Relaxed structures: TiHfCN

In TiHfCN, every Ti atom was replaced by V, Zr or W. Each began in the structure of TiHfCN, and the atoms and the lattice relaxed within its symmetry.

WHfCN (R3m), unstable to distortion according to a learned potential, relaxed in PBEsol (VASP):
{"group": "R3m", "cell": {"a": 3.138, "c": 15.33}, "sites": [["C", "3a", 0, 0, 0.7465], ["Hf", "3a", 0, 0, 0.497], ["N", "3a", 0, 0, 0.2508], ["W", "3a", 0, 0, 0.0057]]}

ZrHfCN (R3m), held on the lattice of TiHfCN, relaxed in PBEsol (VASP):
{"group": "R3m", "cell": {"a": 3.125, "c": 15.238}, "sites": [["C", "3a", 0, 0, 0.2486], ["Hf", "3a", 0, 0, 0.5001], ["N", "3a", 0, 0, 0.7516], ["Zr", "3a", 0, 0, 0.9997]]}
